Relaxed structures: WMoTe4

In a sheet of WMoTe4, every W atom was replaced by V, Nb, Sn or Pt. Each began in the structure of WMoTe4, and the atoms and the in-plane lattice relaxed within its symmetry.

A sheet of VMoTe4, relaxed in PBE (GPAW):
6
Lattice="6.4043 0 0 0 3.3235 0 0 0 17.1025" pbc="T T F"
Te 0.931 0 6.49
Te 4.176 1.662 7.038
V 0.247 1.662 8.478
Mo 2.566 0 8.634
Te 5.067 0 10.045
Te 1.828 1.662 10.631

A sheet of NbMoTe4, relaxed in PBE (GPAW):
6
Lattice="6.566 0 0 0 3.3505 0 0 0 17.1884" pbc="T T F"
Te 1.05 0 6.446
Te 4.238 1.675 7.07
Nb 0.23 1.675 8.512
Mo 2.633 0 8.674
Te 5.119 0 10.172
Te 1.918 1.675 10.699

A sheet of SnMoTe4, unstable to distortion according to a learned potential, relaxed in PBE (GPAW) (doubtful):
6
Lattice="6.3714 0 0 0 3.632 0 0 0 17.197" pbc="T T F"
Te 1.273 0 6.196
Te 3.854 1.816 7.081
Sn 0.141 1.816 8.463
Mo 2.463 0 8.713
Te 4.78 0 10.331
Te 2.228 1.816 10.814

A sheet of PtMoTe4, spin-polarized, unstable to distortion according to a learned potential, relaxed in PBE (GPAW):
6
Lattice="6.2934 0 0 0 3.7686 0 0 0 17.1412" pbc="T T F"
Te 0.865 0 6.635
Te 3.96 1.884 7.166
Pt 0.095 1.884 8.528
Mo 2.537 0 8.622
Te 5.035 0 9.966
Te 2.066 1.884 10.515

A sheet of VMoTe4, held on the lattice of WMoTe4, relaxed in PBE (GPAW):
6
Lattice="6.3303 0 0 0 3.4786 0 0 0 17.154" pbc="T T F"
Te 0.849 0 6.557
Te 4.1 1.739 7.113
V 0.252 1.739 8.508
Mo 2.529 0 8.675
Te 5.028 0 9.977
Te 1.886 1.739 10.641
